Relaxed structures from a DFT study of N on Si's site in MoSi2 (P6222)

They can include metastable forms and reference structures, such as a clean host or a free molecule. Learned potentials proposed many of the starting structures, and made any amorphous part.

A periodic cell (Mo24NSi47, charge -3), relaxed in HSE06:
72
Lattice="0 -7.9397 -6.5772 0 -7.9397 6.5772 -9.1679 0 -6.5772" pbc="T T T"
Si -8.045 -8.553 -10.978
Mo -8.028 -9.965 -8.789
Si -5.704 -8.605 -8.756
Si -7.995 -4.629 -8.754
Si -8.06 -7.319 -8.749
Mo -5.721 -5.963 -8.747
N -8.537 -13.329 -7.697
Si -7.106 -13.489 -6.607
Si -6.891 -10.656 -6.564
Si -4.587 -9.255 -6.557
Mo -6.89 -7.972 -6.572
Mo -2.367 -7.974 -6.554
Si -4.585 -6.661 -6.572
Si -6.884 -5.294 -6.569
Mo -4.583 -3.982 -6.568
Si -6.857 -2.691 -6.6
Mo -4.588 -11.912 -6.55
Si -1.043 -7.237 -4.561
Si -8.024 -3.251 -4.482
Si -5.714 -15.236 -4.361
Si -5.786 -12.589 -4.41
Si -8.026 -11.267 -4.361
Si -3.432 -11.275 -4.383
Mo -5.745 -9.933 -4.375
Mo -1.147 -9.947 -4.406
Si -3.446 -8.595 -4.366
Si -5.721 -7.313 -4.377
Mo -8.02 -5.99 -4.393
Mo -3.455 -5.96 -4.381
Si -5.723 -4.636 -4.376
Si -1.161 -4.646 -4.368
Si -3.423 -3.328 -4.364
Mo -5.723 -2.017 -4.367
Mo -8.008 -13.895 -4.289
Si -8.056 -8.579 -4.319
Si -7.832 -4.544 -2.446
Si -3.446 -15.222 -2.176
Mo -1.173 -13.832 -2.179
Si -3.422 -12.568 -2.171
Si -5.753 -11.283 -2.203
Si -1.173 -11.213 -2.203
Mo -8.037 -9.969 -2.181
Mo -3.438 -9.937 -2.198
Si -5.711 -8.614 -2.191
Si -1.127 -8.571 -2.237
Si -3.452 -7.3 -2.189
Mo -5.663 -5.988 -2.191
Mo -1.161 -5.983 -2.182
Si -3.419 -4.638 -2.175
Si -5.722 -3.321 -2.15
Si -1.175 -3.329 -2.174
Mo -3.459 -2.007 -2.175
Si -8.079 -7.211 -1.975
Si -2.308 -10.592 0.028
Si -4.591 -9.262 0.008
Si -0.031 -9.287 0.034
Mo -6.794 -8.03 0.011
Mo -2.292 -7.965 0.011
Si -4.58 -6.657 0.007
Si -0.002 -6.658 0.003
Si -2.297 -5.283 0.01
Mo -0.003 -4.012 0.007
Si -2.294 -2.69 0.001
Si 0.001 -1.157 0.005
Si -2.289 -13.284 0.058
Mo -0.118 -11.824 0.072
Si -3.455 -8.602 2.219
Si -1.148 -7.305 2.205
Mo -3.449 -5.971 2.184
Si -1.163 -4.623 2.218
Mo -1.185 -9.89 2.275
Si -1.096 -8.541 4.459

A periodic cell (Mo24NSi47, charge -5), relaxed in HSE06:
72
Lattice="0 -7.9397 -6.5772 0 -7.9397 6.5772 -9.1679 0 -6.5772" pbc="T T T"
Si -8.038 -8.563 -10.975
Mo -8.024 -9.974 -8.778
Si -5.7 -8.604 -8.755
Si -7.983 -4.628 -8.751
Si -8.058 -7.324 -8.745
Mo -5.708 -5.961 -8.736
N -8.703 -13.358 -7.716
Si -7.244 -13.449 -6.647
Mo -4.533 -11.882 -6.552
Si -6.865 -10.709 -6.554
Si -4.581 -9.255 -6.556
Mo -6.881 -7.964 -6.571
Si -4.559 -6.655 -6.577
Si -6.875 -5.294 -6.569
Mo -9.164 -4.011 -6.572
Mo -4.575 -3.972 -6.565
Si -6.851 -2.686 -6.601
Mo -2.354 -7.984 -6.54
Si -1.031 -7.238 -4.551
Si -5.77 -12.595 -4.453
Si -8.026 -3.264 -4.466
Si -5.725 -15.222 -4.369
Si -3.426 -11.268 -4.37
Mo -5.733 -9.918 -4.363
Mo -1.131 -9.949 -4.398
Si -3.436 -8.585 -4.369
Si -5.72 -7.297 -4.37
Mo -8.008 -5.987 -4.396
Mo -3.457 -5.954 -4.383
Si -5.728 -4.633 -4.373
Si -1.154 -4.639 -4.357
Si -3.421 -3.326 -4.372
Mo -5.734 -2.011 -4.368
Mo -7.987 -13.901 -4.275
Si -7.997 -11.244 -4.34
Si -8.047 -8.574 -4.3
Si -7.884 -4.565 -2.405
Mo -1.211 -13.96 -2.312
Si -3.434 -15.227 -2.191
Si -3.404 -12.59 -2.176
Si -5.737 -11.29 -2.211
Si -1.175 -11.256 -2.167
Mo -8.027 -9.985 -2.178
Mo -3.431 -9.931 -2.197
Si -5.716 -8.604 -2.19
Si -1.12 -8.584 -2.227
Si -3.457 -7.295 -2.186
Mo -5.692 -5.965 -2.168
Mo -1.158 -5.981 -2.184
Si -3.42 -4.634 -2.175
Si -1.171 -3.328 -2.175
Mo -3.462 -2 -2.185
Si -5.727 -3.322 -2.14
Si -8.144 -7.209 -1.976
Si -2.201 -13.268 0.029
Si -2.277 -10.609 0.031
Si -4.59 -9.256 0.006
Mo -6.811 -8.021 -0.007
Mo -2.291 -7.959 -0.002
Si 0 -6.661 0.009
Si -4.603 -6.638 0.008
Si -2.296 -5.28 0.004
Si -2.289 -2.679 0.005
Si 0.001 -1.162 0.001
Si -0.003 -9.27 0.061
Mo -0.011 -11.764 0.18
Si -3.463 -8.592 2.208
Si -1.164 -7.322 2.198
Mo -3.483 -5.954 2.15
Si -1.174 -4.624 2.195
Mo -1.217 -9.876 2.274
Si -1.107 -8.569 4.445

A periodic cell (Mo24NSi47, net moment 1 μB), relaxed in HSE06:
72
Lattice="0 -7.9397 -6.5772 0 -7.9397 6.5772 -9.1679 0 -6.5772" pbc="T T T"
Si -8.03 -8.569 -10.992
Si -5.687 -8.6 -8.755
Si -8.035 -7.325 -8.751
Mo -5.691 -5.959 -8.76
Si -7.961 -4.636 -8.757
Mo -8.023 -9.967 -8.733
Si -6.99 -13.369 -6.59
Si -6.861 -10.682 -6.572
Si -9.153 -9.226 -6.574
Si -4.566 -9.231 -6.573
Mo -6.845 -7.949 -6.569
Mo -2.216 -7.861 -6.602
Si -9.14 -6.638 -6.575
Si -4.538 -6.645 -6.581
Si -6.86 -5.296 -6.567
Mo -9.141 -3.995 -6.56
Si -6.856 -2.68 -6.574
Si -9.124 -1.19 -6.589
Si -5.701 -15.247 -4.37
Si -5.742 -12.589 -4.41
Si -7.987 -11.294 -4.394
Si -3.413 -11.265 -4.399
Mo -5.702 -9.94 -4.401
Mo -1.126 -9.936 -4.401
Si -3.394 -8.597 -4.382
Si -5.686 -7.307 -4.382
Si -1.043 -7.258 -4.435
Mo -7.997 -5.982 -4.378
Mo -3.433 -5.958 -4.358
Si -5.724 -4.625 -4.373
Si -7.992 -3.319 -4.386
Si -3.402 -3.316 -4.364
Mo -7.981 -13.908 -4.282
Si -7.999 -8.595 -4.348
Si -1.104 -4.667 -4.33
Mo -5.698 -2.006 -4.349
Mo -1.123 -13.927 -2.319
Si -3.46 -15.226 -2.23
Si -3.373 -12.573 -2.194
Si -5.727 -11.279 -2.209
Si -1.181 -11.27 -2.21
Mo -7.993 -9.977 -2.21
Mo -3.417 -9.94 -2.198
Si -5.693 -8.605 -2.204
Si -1.112 -8.591 -2.219
Si -3.443 -7.308 -2.174
Mo -5.698 -5.978 -2.206
Mo -1.139 -5.972 -2.163
Si -7.941 -4.655 -2.22
Si -3.391 -4.63 -2.173
Si -5.744 -3.345 -2.173
Si -1.136 -3.333 -2.177
Mo -3.394 -1.976 -2.154
Si -8.081 -7.304 -2.068
N -0.983 -14.016 -0.322
Mo -0.032 -12.045 -0.008
Mo -4.574 -11.91 0.006
Si -2.256 -10.617 -0.009
Si -4.578 -9.251 -0.003
Mo -6.793 -7.995 -0.009
Mo -2.267 -7.958 0.01
Si -4.566 -6.645 0.009
Si -2.279 -5.292 -0.004
Mo -4.579 -3.996 -0.003
Si -2.243 -2.681 0.005
Si -2.381 -13.118 0.137
Mo -1.119 -9.961 2.17
Si -3.425 -8.608 2.191
Si -1.092 -7.333 2.168
Mo -3.414 -5.96 2.182
Si -1.157 -4.61 2.165
Si -1.046 -8.627 4.376

A periodic cell (Mo24NSi47, charge -2, net moment 1 μB), relaxed in HSE06:
72
Lattice="0 -7.9397 -6.5772 0 -7.9397 6.5772 -9.1679 0 -6.5772" pbc="T T T"
Si -8.085 -8.592 -10.976
Mo -8.036 -9.934 -8.777
Si -5.723 -8.585 -8.778
Si -8.085 -7.311 -8.757
Mo -5.743 -5.946 -8.763
Si -8.003 -4.589 -8.749
Si -6.801 -13.082 -6.749
Mo -9.138 -11.964 -6.562
Mo -4.588 -11.896 -6.585
Si -6.885 -10.585 -6.58
Si -4.585 -9.229 -6.585
Mo -2.365 -7.98 -6.579
Mo -6.893 -7.942 -6.592
Si -4.571 -6.628 -6.596
Si -6.891 -5.268 -6.586
Si -6.886 -2.657 -6.599
N -8.144 -14.007 -6.268
Si -1.083 -7.274 -4.52
Si -5.712 -15.212 -4.367
Si -5.782 -12.559 -4.394
Si -3.446 -11.258 -4.382
Si -7.998 -11.25 -4.387
Mo -1.168 -9.956 -4.386
Mo -5.736 -9.914 -4.393
Si -8.047 -8.569 -4.358
Si -3.45 -8.591 -4.382
Si -5.725 -7.289 -4.413
Mo -8.02 -5.957 -4.426
Mo -3.458 -5.955 -4.397
Si -5.756 -4.613 -4.409
Si -1.2 -4.638 -4.361
Si -8.023 -3.31 -4.411
Si -3.428 -3.323 -4.406
Mo -5.747 -1.97 -4.413
Mo -8.045 -13.898 -4.27
Mo -1.177 -13.887 -2.296
Si -8.061 -4.641 -2.261
Si -3.465 -15.223 -2.215
Si -3.411 -12.574 -2.178
Si -5.758 -11.254 -2.197
Si -1.183 -11.275 -2.192
Mo -8.047 -9.935 -2.208
Mo -3.455 -9.925 -2.192
Si -5.745 -8.585 -2.199
Si -1.149 -8.577 -2.244
Si -3.477 -7.285 -2.206
Mo -1.173 -5.966 -2.191
Mo -5.726 -5.941 -2.236
Si -3.428 -4.615 -2.211
Si -5.766 -3.303 -2.227
Si -1.177 -3.305 -2.2
Mo -3.462 -1.991 -2.224
Si -8.126 -7.251 -2.132
Si -2.181 -13.327 -0.002
Mo -4.579 -11.912 -0.004
Si -2.283 -10.647 -0.01
Si -4.606 -9.228 -0.013
Si -0.02 -9.23 -0.015
Mo -6.89 -7.928 -0.001
Mo -2.309 -7.943 -0.012
Si -4.604 -6.634 -0.01
Si -0.008 -6.632 -0.008
Si -2.311 -5.271 -0.017
Mo -0.016 -3.966 -0.009
Si -2.289 -2.662 -0.016
Si -0.033 -1.183 0.003
Mo -1.158 -9.932 2.162
Si -3.463 -8.589 2.177
Si -1.138 -7.306 2.173
Mo -3.471 -5.945 2.163
Si -1.196 -4.621 2.173
Si -1.116 -8.553 4.416

A periodic cell (Mo24NSi47, charge -1), relaxed in DD-RSH-CAM:
72
Lattice="0 -7.9397 -6.5772 0 -7.9397 6.5772 -9.1679 0 -6.5772" pbc="T T T"
Si -8.146 -8.61 -10.982
Mo -8.088 -9.954 -8.787
Si -5.773 -8.6 -8.79
Si -8.128 -7.325 -8.775
Mo -5.798 -5.956 -8.787
Si -8.051 -4.602 -8.769
Si -6.837 -13.101 -6.755
Mo -4.632 -11.909 -6.603
Si -6.934 -10.601 -6.597
Si -4.635 -9.242 -6.6
Mo -6.946 -7.952 -6.61
Mo -2.405 -7.985 -6.601
Si -4.622 -6.639 -6.614
Si -6.941 -5.284 -6.606
Mo -4.631 -3.988 -6.598
Si -6.939 -2.67 -6.613
N -8.211 -14.016 -6.287
Si -1.137 -7.286 -4.534
Si -5.748 -15.223 -4.372
Si -5.828 -12.569 -4.41
Si -8.045 -11.262 -4.402
Si -3.496 -11.265 -4.397
Mo -1.224 -9.966 -4.401
Mo -5.785 -9.927 -4.409
Si -8.09 -8.584 -4.379
Si -3.498 -8.606 -4.398
Si -5.773 -7.3 -4.429
Mo -8.071 -5.968 -4.445
Mo -3.508 -5.97 -4.413
Si -5.809 -4.627 -4.428
Si -1.261 -4.648 -4.384
Si -8.078 -3.325 -4.426
Si -3.482 -3.331 -4.428
Mo -5.803 -1.972 -4.441
Mo -8.086 -13.915 -4.298
Mo -1.223 -13.9 -2.306
Si -1.2 -8.59 -2.261
Si -8.111 -4.657 -2.275
Si -3.514 -15.239 -2.233
Si -3.463 -12.585 -2.193
Si -5.806 -11.262 -2.211
Si -1.229 -11.287 -2.207
Mo -8.088 -9.937 -2.217
Mo -3.507 -9.937 -2.199
Si -5.802 -8.594 -2.212
Si -8.167 -7.259 -2.167
Si -3.525 -7.295 -2.225
Mo -5.781 -5.952 -2.249
Mo -1.21 -5.976 -2.225
Si -3.475 -4.622 -2.231
Si -5.816 -3.315 -2.244
Si -1.226 -3.315 -2.217
Mo -3.513 -2.003 -2.247
Si -2.24 -13.348 -0.02
Mo -0.012 -12.025 0
Si -2.333 -10.667 -0.027
Si -4.653 -9.233 -0.028
Si -0.072 -9.231 -0.035
Mo -6.978 -7.877 0.014
Mo -2.359 -7.949 -0.032
Si -4.649 -6.636 -0.029
Si -0.058 -6.637 -0.03
Si -2.357 -5.285 -0.036
Mo -0.062 -3.979 -0.03
Si -2.336 -2.672 -0.034
Si -0.087 -1.191 -0.011
Mo -1.202 -9.95 2.139
Mo -3.52 -5.952 2.149
Si -3.51 -8.6 2.158
Si -1.187 -7.313 2.154
Si -1.246 -4.632 2.158
Si -1.164 -8.566 4.395

A periodic cell (Mo24NSi47, charge -3), relaxed in DD-RSH-CAM:
72
Lattice="0 -7.9397 -6.5772 0 -7.9397 6.5772 -9.1679 0 -6.5772" pbc="T T T"
Si -8.043 -8.554 -10.976
Mo -8.027 -9.963 -8.79
Si -5.704 -8.605 -8.755
Si -7.997 -4.63 -8.754
Si -8.058 -7.318 -8.749
Mo -5.722 -5.963 -8.75
N -8.537 -13.333 -7.696
Si -7.106 -13.486 -6.606
Mo -4.589 -11.913 -6.55
Si -6.889 -10.654 -6.565
Si -4.586 -9.256 -6.558
Mo -6.888 -7.972 -6.57
Mo -2.365 -7.973 -6.553
Si -4.584 -6.659 -6.573
Si -6.884 -5.295 -6.569
Mo -4.583 -3.982 -6.566
Si -6.856 -2.69 -6.6
Si -1.044 -7.236 -4.561
Si -8.025 -3.25 -4.481
Si -5.716 -15.236 -4.361
Si -5.785 -12.589 -4.41
Si -8.029 -11.265 -4.362
Si -3.434 -11.274 -4.383
Mo -5.746 -9.932 -4.376
Mo -1.148 -9.947 -4.406
Si -3.444 -8.596 -4.366
Si -5.722 -7.312 -4.376
Mo -8.02 -5.99 -4.395
Mo -3.456 -5.962 -4.379
Si -5.724 -4.636 -4.375
Si -1.16 -4.645 -4.369
Si -3.423 -3.328 -4.365
Mo -5.724 -2.016 -4.368
Mo -8.009 -13.896 -4.291
Si -8.056 -8.579 -4.32
Si -7.836 -4.542 -2.444
Si -3.445 -15.222 -2.177
Mo -1.171 -13.837 -2.18
Si -3.421 -12.569 -2.17
Si -5.752 -11.283 -2.203
Si -1.172 -11.215 -2.201
Mo -8.037 -9.969 -2.181
Mo -3.438 -9.937 -2.198
Si -5.713 -8.616 -2.191
Si -1.128 -8.572 -2.237
Si -3.451 -7.301 -2.188
Mo -5.666 -5.988 -2.191
Mo -1.16 -5.984 -2.185
Si -3.419 -4.638 -2.175
Si -5.72 -3.32 -2.151
Si -1.173 -3.328 -2.174
Mo -3.458 -2.007 -2.177
Si -8.08 -7.213 -1.976
Si -2.305 -10.591 0.027
Si -4.59 -9.263 0.008
Si -0.03 -9.286 0.033
Mo -6.795 -8.029 0.015
Mo -2.293 -7.964 0.012
Si -4.58 -6.655 0.007
Si -0.002 -6.657 0.003
Si -2.297 -5.284 0.011
Mo -0.004 -4.011 0.007
Si -2.294 -2.688 0.001
Si 0 -1.158 0.006
Si -2.287 -13.284 0.055
Mo -0.113 -11.826 0.075
Si -3.455 -8.601 2.218
Si -1.149 -7.304 2.206
Mo -3.451 -5.97 2.184
Si -1.162 -4.624 2.219
Mo -1.188 -9.889 2.272
Si -1.098 -8.543 4.457

A periodic cell (Mo24NSi47, charge -5), relaxed in DD-RSH-CAM:
72
Lattice="0 -7.9397 -6.5772 0 -7.9397 6.5772 -9.1679 0 -6.5772" pbc="T T T"
Si -8.037 -8.564 -10.973
Mo -8.023 -9.973 -8.778
Si -5.701 -8.605 -8.754
Si -7.986 -4.629 -8.751
Si -8.057 -7.323 -8.745
Mo -5.71 -5.961 -8.739
N -8.699 -13.362 -7.714
Si -7.238 -13.449 -6.645
Mo -4.535 -11.884 -6.552
Si -6.865 -10.707 -6.555
Si -4.581 -9.257 -6.556
Mo -6.88 -7.964 -6.568
Si -4.56 -6.653 -6.577
Si -6.876 -5.295 -6.57
Mo -9.164 -4.01 -6.571
Mo -4.575 -3.972 -6.564
Si -6.85 -2.685 -6.601
Mo -2.353 -7.982 -6.54
Si -1.033 -7.236 -4.551
Si -5.77 -12.596 -4.452
Si -8.028 -3.263 -4.466
Si -5.727 -15.223 -4.369
Si -3.429 -11.267 -4.37
Mo -5.734 -9.917 -4.364
Mo -1.132 -9.948 -4.401
Si -3.435 -8.586 -4.369
Si -5.721 -7.296 -4.37
Mo -8.01 -5.985 -4.396
Mo -3.456 -5.955 -4.382
Si -5.727 -4.633 -4.372
Si -1.153 -4.638 -4.358
Si -3.422 -3.326 -4.372
Mo -5.734 -2.011 -4.369
Mo -7.99 -13.901 -4.279
Si -8 -11.243 -4.34
Si -8.046 -8.574 -4.3
Si -7.885 -4.563 -2.403
Mo -1.207 -13.957 -2.304
Si -3.434 -15.226 -2.191
Si -3.405 -12.591 -2.175
Si -5.736 -11.29 -2.211
Si -1.174 -11.254 -2.167
Mo -8.027 -9.985 -2.177
Mo -3.431 -9.931 -2.198
Si -5.718 -8.606 -2.189
Si -1.121 -8.584 -2.227
Si -3.456 -7.296 -2.185
Mo -5.693 -5.966 -2.17
Mo -1.158 -5.981 -2.186
Si -3.421 -4.634 -2.176
Si -1.171 -3.327 -2.175
Mo -3.46 -2 -2.186
Si -5.726 -3.321 -2.14
Si -8.141 -7.213 -1.976
Si -2.203 -13.27 0.029
Si -2.277 -10.607 0.03
Si -4.59 -9.258 0.006
Mo -6.812 -8.02 -0.002
Mo -2.292 -7.957 0
Si 0 -6.66 0.009
Si -4.603 -6.636 0.007
Si -2.296 -5.281 0.004
Si -2.289 -2.678 0.004
Si 0.001 -1.163 0.001
Si -0.003 -9.27 0.059
Mo -0.011 -11.769 0.176
Si -3.463 -8.592 2.207
Si -1.165 -7.32 2.199
Mo -3.483 -5.955 2.152
Si -1.173 -4.624 2.196
Mo -1.215 -9.876 2.27
Si -1.109 -8.57 4.443

A periodic cell (Mo24NSi47, net moment 1 μB), relaxed in DD-RSH-CAM:
72
Lattice="0 -7.9397 -6.5772 0 -7.9397 6.5772 -9.1679 0 -6.5772" pbc="T T T"
Si -8.029 -8.57 -10.989
Si -5.689 -8.601 -8.755
Si -8.033 -7.323 -8.751
Mo -5.692 -5.959 -8.762
Si -7.963 -4.637 -8.758
Mo -8.021 -9.966 -8.737
Si -6.987 -13.368 -6.591
Si -6.861 -10.681 -6.573
Si -9.153 -9.23 -6.575
Si -4.564 -9.233 -6.573
Mo -6.845 -7.951 -6.566
Mo -2.216 -7.859 -6.602
Si -9.139 -6.638 -6.575
Si -4.539 -6.644 -6.581
Si -6.859 -5.298 -6.567
Mo -9.142 -3.995 -6.561
Mo -4.574 -3.969 -6.569
Si -6.856 -2.68 -6.574
Si -9.126 -1.192 -6.589
Si -5.7 -15.245 -4.37
Si -5.741 -12.59 -4.41
Si -7.99 -11.293 -4.395
Si -3.414 -11.265 -4.399
Mo -5.703 -9.94 -4.402
Mo -1.126 -9.937 -4.402
Si -3.392 -8.597 -4.383
Si -5.687 -7.306 -4.381
Si -1.044 -7.258 -4.434
Mo -7.999 -5.983 -4.379
Mo -3.43 -5.959 -4.358
Si -5.724 -4.627 -4.373
Si -7.993 -3.319 -4.386
Si -3.403 -3.317 -4.365
Mo -5.699 -2.005 -4.352
Mo -7.983 -13.908 -4.289
Si -7.998 -8.595 -4.347
Si -1.103 -4.666 -4.33
Mo -1.123 -13.926 -2.315
Si -3.459 -15.226 -2.229
Si -3.374 -12.574 -2.194
Si -5.725 -11.279 -2.209
Si -1.178 -11.27 -2.209
Mo -7.993 -9.979 -2.209
Mo -3.418 -9.939 -2.2
Si -5.696 -8.605 -2.204
Si -1.113 -8.593 -2.218
Si -3.442 -7.308 -2.174
Mo -5.698 -5.978 -2.206
Mo -1.139 -5.973 -2.163
Si -7.943 -4.654 -2.218
Si -3.393 -4.631 -2.173
Si -5.742 -3.345 -2.174
Si -1.136 -3.333 -2.177
Mo -3.396 -1.976 -2.157
Si -8.08 -7.302 -2.067
N -0.976 -14.018 -0.319
Mo -0.03 -12.043 -0.006
Si -2.255 -10.615 -0.01
Si -4.577 -9.252 -0.005
Mo -6.797 -7.994 -0.004
Mo -2.266 -7.956 0.01
Si -4.567 -6.644 0.009
Si -2.28 -5.292 -0.004
Mo -4.578 -3.994 -0.001
Si -2.243 -2.679 0.003
Si -2.378 -13.12 0.134
Mo -1.12 -9.96 2.17
Si -3.424 -8.608 2.191
Si -1.093 -7.333 2.169
Mo -3.414 -5.959 2.181
Si -1.155 -4.611 2.167
Si -1.049 -8.627 4.376

A periodic cell (Mo24NSi47, charge -2, net moment 1 μB), relaxed in DD-RSH-CAM:
72
Lattice="0 -7.9397 -6.5772 0 -7.9397 6.5772 -9.1679 0 -6.5772" pbc="T T T"
Si -8.083 -8.593 -10.975
Mo -8.034 -9.934 -8.778
Si -5.724 -8.586 -8.777
Si -8.083 -7.311 -8.758
Mo -5.745 -5.945 -8.766
Si -8.004 -4.59 -8.75
Si -6.805 -13.085 -6.746
Mo -9.139 -11.958 -6.559
Mo -4.586 -11.897 -6.584
Si -6.885 -10.582 -6.58
Si -4.585 -9.23 -6.584
Mo -2.362 -7.977 -6.58
Mo -6.892 -7.94 -6.59
Si -4.571 -6.626 -6.596
Si -6.892 -5.27 -6.587
Si -6.885 -2.656 -6.599
N -8.152 -14.01 -6.274
Si -1.084 -7.273 -4.52
Si -5.713 -15.212 -4.367
Si -5.782 -12.559 -4.395
Si -3.447 -11.258 -4.382
Si -8 -11.248 -4.387
Mo -1.168 -9.956 -4.388
Mo -5.736 -9.913 -4.393
Si -8.046 -8.57 -4.358
Si -3.447 -8.591 -4.382
Si -5.726 -7.288 -4.412
Mo -8.02 -5.958 -4.426
Mo -3.456 -5.954 -4.399
Si -5.755 -4.613 -4.408
Si -1.197 -4.636 -4.363
Si -8.024 -3.31 -4.411
Si -3.43 -3.322 -4.406
Mo -5.746 -1.971 -4.412
Mo -8.044 -13.897 -4.277
Mo -1.176 -13.89 -2.292
Si -8.063 -4.641 -2.26
Si -3.465 -15.223 -2.214
Si -3.411 -12.575 -2.177
Si -5.757 -11.253 -2.197
Si -1.182 -11.274 -2.191
Mo -8.047 -9.936 -2.208
Mo -3.455 -9.925 -2.192
Si -5.747 -8.584 -2.198
Si -1.149 -8.579 -2.244
Si -3.476 -7.285 -2.207
Mo -1.172 -5.967 -2.194
Mo -5.727 -5.941 -2.237
Si -3.428 -4.616 -2.212
Si -5.766 -3.303 -2.225
Si -1.176 -3.305 -2.199
Mo -3.461 -1.991 -2.224
Si -8.125 -7.252 -2.131
Si -2.182 -13.324 -0.003
Mo -4.58 -11.912 -0.003
Si -2.283 -10.645 -0.01
Si -4.607 -9.23 -0.013
Si -0.02 -9.232 -0.016
Mo -6.89 -7.928 0.005
Mo -2.309 -7.943 -0.012
Si -4.604 -6.633 -0.011
Si -0.008 -6.631 -0.009
Si -2.311 -5.272 -0.017
Mo -0.016 -3.967 -0.007
Si -2.288 -2.661 -0.016
Si -0.032 -1.184 0.003
Mo -1.159 -9.932 2.164
Si -3.462 -8.59 2.177
Si -1.14 -7.306 2.173
Mo -3.471 -5.945 2.164
Si -1.194 -4.622 2.174
Si -1.117 -8.556 4.414
